Relaxed structures: Hf2PtNiSi4

Biaxial strain was applied to Hf2PtNiSi4 in the (001) plane. Positive strain is tensile. Indices refer to the conventional cell of the ordered crystal (Pm). The atoms and the rest of the lattice relaxed, so that the only stress is the imposed one.

Hf2PtNiSi4 (Pm), relaxed in r2SCAN (VASP):
{"group": "Pm", "cell": {"a": 5.207, "b": 3.922, "c": 5.757, "beta": 91.27}, "sites": [["Hf", "1a", 0.8682, 0, 0.1623], ["Hf", "1b", 0.3651, 0.5, 0.3281], ["Ni", "1b", 0.1294, 0.5, 0.8527], ["Pt", "1a", 0.6363, 0, 0.6421], ["Si", "1a", 0.1439, 0, 0.6101], ["Si", "1a", 0.3467, 0, 0.0033], ["Si", "1b", 0.6355, 0.5, 0.9077], ["Si", "1b", 0.8749, 0.5, 0.4936]]}

Hf2PtNiSi4 (Pm), relaxed in PBEsol (GPAW):
{"group": "Pm", "cell": {"a": 5.206, "b": 3.953, "c": 5.696, "beta": 91.23}, "sites": [["Hf", "1a", 0.8673, 0, 0.1573], ["Hf", "1b", 0.3639, 0.5, 0.334], ["Ni", "1b", 0.1334, 0.5, 0.8529], ["Pt", "1a", 0.6388, 0, 0.6411], ["Si", "1a", 0.1422, 0, 0.6117], ["Si", "1a", 0.3479, 0, 0.0092], ["Si", "1b", 0.6332, 0.5, 0.9053], ["Si", "1b", 0.8733, 0.5, 0.4885]]}

Hf2PtNiSi4 (Pm), relaxed in AM05 (VASP):
{"group": "Pm", "cell": {"a": 5.183, "b": 3.946, "c": 5.66, "beta": 91.12}, "sites": [["Hf", "1a", 0.868, 0, 0.1568], ["Hf", "1b", 0.364, 0.5, 0.3346], ["Ni", "1b", 0.1335, 0.5, 0.853], ["Pt", "1a", 0.6383, 0, 0.6412], ["Si", "1a", 0.1406, 0, 0.6118], ["Si", "1a", 0.3496, 0, 0.0088], ["Si", "1b", 0.6328, 0.5, 0.905], ["Si", "1b", 0.8731, 0.5, 0.4888]]}

Hf2PtNiSi4 (Pm), -1.5% biaxial strain in the (001) plane, relaxed in r2SCAN (VASP):
{"group": "Pm", "cell": {"a": 5.128, "b": 3.864, "c": 5.871, "beta": 91.73}, "sites": [["Hf", "1a", 0.8684, 0, 0.168], ["Hf", "1b", 0.3693, 0.5, 0.321], ["Ni", "1b", 0.1196, 0.5, 0.8564], ["Pt", "1a", 0.6351, 0, 0.6422], ["Si", "1a", 0.1485, 0, 0.608], ["Si", "1a", 0.3447, 0, 0.0005], ["Si", "1b", 0.6363, 0.5, 0.9102], ["Si", "1b", 0.878, 0.5, 0.4937]]}

Hf2PtNiSi4 (Pm), -1.5% biaxial strain in the (001) plane, relaxed in PBEsol (GPAW):
{"group": "Pm", "cell": {"a": 5.128, "b": 3.895, "c": 5.804, "beta": 91.54}, "sites": [["Hf", "1a", 0.8672, 0, 0.1628], ["Hf", "1b", 0.3671, 0.5, 0.3277], ["Ni", "1b", 0.1255, 0.5, 0.8552], ["Pt", "1a", 0.6374, 0, 0.6417], ["Si", "1a", 0.1463, 0, 0.6094], ["Si", "1a", 0.346, 0, 0.0063], ["Si", "1b", 0.6351, 0.5, 0.9079], ["Si", "1b", 0.8754, 0.5, 0.4889]]}

Hf2PtNiSi4 (Pm), -1.5% biaxial strain in the (001) plane, relaxed in AM05 (VASP):
{"group": "Pm", "cell": {"a": 5.106, "b": 3.887, "c": 5.765, "beta": 91.38}, "sites": [["Hf", "1a", 0.8679, 0, 0.1622], ["Hf", "1b", 0.3668, 0.5, 0.3286], ["Ni", "1b", 0.1265, 0.5, 0.8549], ["Pt", "1a", 0.6369, 0, 0.642], ["Si", "1a", 0.1446, 0, 0.6095], ["Si", "1a", 0.3477, 0, 0.006], ["Si", "1b", 0.635, 0.5, 0.9076], ["Si", "1b", 0.8747, 0.5, 0.4892]]}

Hf2PtNiSi4 (Pm), -0.75% biaxial strain in the (001) plane, relaxed in r2SCAN (VASP):
{"group": "Pm", "cell": {"a": 5.167, "b": 3.893, "c": 5.812, "beta": 91.45}, "sites": [["Hf", "1a", 0.8684, 0, 0.1651], ["Hf", "1b", 0.3671, 0.5, 0.3247], ["Ni", "1b", 0.1246, 0.5, 0.8544], ["Pt", "1a", 0.6353, 0, 0.6422], ["Si", "1a", 0.146, 0, 0.6091], ["Si", "1a", 0.3459, 0, 0.0019], ["Si", "1b", 0.6364, 0.5, 0.909], ["Si", "1b", 0.8762, 0.5, 0.4936]]}

Hf2PtNiSi4 (Pm), -0.75% biaxial strain in the (001) plane, relaxed in PBEsol (GPAW):
{"group": "Pm", "cell": {"a": 5.167, "b": 3.925, "c": 5.747, "beta": 91.35}, "sites": [["Hf", "1a", 0.8673, 0, 0.16], ["Hf", "1b", 0.3654, 0.5, 0.331], ["Ni", "1b", 0.1296, 0.5, 0.8539], ["Pt", "1a", 0.6378, 0, 0.6414], ["Si", "1a", 0.144, 0, 0.6106], ["Si", "1a", 0.3471, 0, 0.0077], ["Si", "1b", 0.6346, 0.5, 0.9066], ["Si", "1b", 0.8742, 0.5, 0.4887]]}

Hf2PtNiSi4 (Pm), -0.75% biaxial strain in the (001) plane, relaxed in AM05 (VASP):
{"group": "Pm", "cell": {"a": 5.145, "b": 3.916, "c": 5.711, "beta": 91.21}, "sites": [["Hf", "1a", 0.868, 0, 0.1595], ["Hf", "1b", 0.3653, 0.5, 0.3317], ["Ni", "1b", 0.1301, 0.5, 0.8538], ["Pt", "1a", 0.6373, 0, 0.6416], ["Si", "1a", 0.1425, 0, 0.6107], ["Si", "1a", 0.3488, 0, 0.0074], ["Si", "1b", 0.6343, 0.5, 0.9063], ["Si", "1b", 0.8737, 0.5, 0.489]]}

Hf2PtNiSi4 (Pm), +0.75% biaxial strain in the (001) plane, relaxed in r2SCAN (VASP):
{"group": "Pm", "cell": {"a": 5.245, "b": 3.952, "c": 5.705, "beta": 91.2}, "sites": [["Hf", "1a", 0.8677, 0, 0.1595], ["Hf", "1b", 0.3633, 0.5, 0.3315], ["Ni", "1b", 0.1348, 0.5, 0.8513], ["Pt", "1a", 0.6379, 0, 0.642], ["Si", "1a", 0.1419, 0, 0.6111], ["Si", "1a", 0.3472, 0, 0.005], ["Si", "1b", 0.6331, 0.5, 0.9063], ["Si", "1b", 0.874, 0.5, 0.4933]]}

Hf2PtNiSi4 (Pm), +0.75% biaxial strain in the (001) plane, relaxed in PBEsol (GPAW):
{"group": "Pm", "cell": {"a": 5.246, "b": 3.984, "c": 5.645, "beta": 91.19}, "sites": [["Hf", "1a", 0.867, 0, 0.1545], ["Hf", "1b", 0.3625, 0.5, 0.3372], ["Ni", "1b", 0.1377, 0.5, 0.8521], ["Pt", "1a", 0.6404, 0, 0.6405], ["Si", "1a", 0.1403, 0, 0.6128], ["Si", "1a", 0.3486, 0, 0.0109], ["Si", "1b", 0.6307, 0.5, 0.9038], ["Si", "1b", 0.8728, 0.5, 0.4882]]}

Hf2PtNiSi4 (Pm), +0.75% biaxial strain in the (001) plane, relaxed in AM05 (VASP):
{"group": "Pm", "cell": {"a": 5.222, "b": 3.975, "c": 5.611, "beta": 91.08}, "sites": [["Hf", "1a", 0.8679, 0, 0.1542], ["Hf", "1b", 0.3629, 0.5, 0.3375], ["Ni", "1b", 0.137, 0.5, 0.8523], ["Pt", "1a", 0.6397, 0, 0.6407], ["Si", "1a", 0.1389, 0, 0.6128], ["Si", "1a", 0.3504, 0, 0.0103], ["Si", "1b", 0.6306, 0.5, 0.9036], ["Si", "1b", 0.8727, 0.5, 0.4885]]}

Hf2PtNiSi4 (Pm), +1.5% biaxial strain in the (001) plane, relaxed in r2SCAN (VASP):
{"group": "Pm", "cell": {"a": 5.284, "b": 3.982, "c": 5.655, "beta": 91.19}, "sites": [["Hf", "1a", 0.867, 0, 0.1567], ["Hf", "1b", 0.3615, 0.5, 0.3349], ["Ni", "1b", 0.141, 0.5, 0.8499], ["Pt", "1a", 0.64, 0, 0.6417], ["Si", "1a", 0.1399, 0, 0.6121], ["Si", "1a", 0.3476, 0, 0.0069], ["Si", "1b", 0.6296, 0.5, 0.9048], ["Si", "1b", 0.8733, 0.5, 0.4932]]}

Hf2PtNiSi4 (Pm), +1.5% biaxial strain in the (001) plane, relaxed in PBEsol (GPAW):
{"group": "Pm", "cell": {"a": 5.285, "b": 4.014, "c": 5.597, "beta": 91.19}, "sites": [["Hf", "1a", 0.8669, 0, 0.1519], ["Hf", "1b", 0.3614, 0.5, 0.34], ["Ni", "1b", 0.1418, 0.5, 0.8514], ["Pt", "1a", 0.6421, 0, 0.64], ["Si", "1a", 0.1386, 0, 0.6138], ["Si", "1a", 0.3492, 0, 0.0124], ["Si", "1b", 0.6277, 0.5, 0.9024], ["Si", "1b", 0.8725, 0.5, 0.4882]]}

Hf2PtNiSi4 (Pm), +1.5% biaxial strain in the (001) plane, relaxed in AM05 (VASP):
{"group": "Pm", "cell": {"a": 5.261, "b": 4.005, "c": 5.563, "beta": 91.07}, "sites": [["Hf", "1a", 0.8678, 0, 0.1517], ["Hf", "1b", 0.3619, 0.5, 0.3403], ["Ni", "1b", 0.1406, 0.5, 0.8518], ["Pt", "1a", 0.6413, 0, 0.6402], ["Si", "1a", 0.1371, 0, 0.6138], ["Si", "1a", 0.351, 0, 0.0118], ["Si", "1b", 0.6278, 0.5, 0.9021], ["Si", "1b", 0.8725, 0.5, 0.4884]]}

Hf2PtNiSi4 (Pm), +1.5% biaxial strain in the (001) plane, other dimensions held, relaxed in r2SCAN (VASP):
{"group": "Pm", "cell": {"a": 5.284, "b": 3.982, "c": 5.757, "beta": 91.28}, "sites": [["Hf", "1a", 0.8661, 0, 0.1604], ["Hf", "1b", 0.3623, 0.5, 0.3313], ["Ni", "1b", 0.1382, 0.5, 0.8497], ["Pt", "1a", 0.6395, 0, 0.6427], ["Si", "1a", 0.1431, 0, 0.6109], ["Si", "1a", 0.3455, 0, 0.0049], ["Si", "1b", 0.6321, 0.5, 0.9058], ["Si", "1b", 0.8733, 0.5, 0.4944]]}

Hf2PtNiSi4 (Pm), +1.5% biaxial strain in the (001) plane, other dimensions held, relaxed in PBEsol (GPAW):
{"group": "Pm", "cell": {"a": 5.285, "b": 4.014, "c": 5.695, "beta": 91.25}, "sites": [["Hf", "1a", 0.8654, 0, 0.1549], ["Hf", "1b", 0.3618, 0.5, 0.3373], ["Ni", "1b", 0.1404, 0.5, 0.8509], ["Pt", "1a", 0.6422, 0, 0.6411], ["Si", "1a", 0.1413, 0, 0.6129], ["Si", "1a", 0.347, 0, 0.011], ["Si", "1b", 0.6297, 0.5, 0.9029], ["Si", "1b", 0.8721, 0.5, 0.4889]]}

Hf2PtNiSi4 (Pm), +1.5% biaxial strain in the (001) plane, other dimensions held, relaxed in AM05 (VASP):
{"group": "Pm", "cell": {"a": 5.261, "b": 4.005, "c": 5.659, "beta": 91.14}, "sites": [["Hf", "1a", 0.8665, 0, 0.1547], ["Hf", "1b", 0.3624, 0.5, 0.3376], ["Ni", "1b", 0.1391, 0.5, 0.8513], ["Pt", "1a", 0.6412, 0, 0.6414], ["Si", "1a", 0.1397, 0, 0.6128], ["Si", "1a", 0.349, 0, 0.0101], ["Si", "1b", 0.6299, 0.5, 0.9027], ["Si", "1b", 0.8723, 0.5, 0.4894]]}
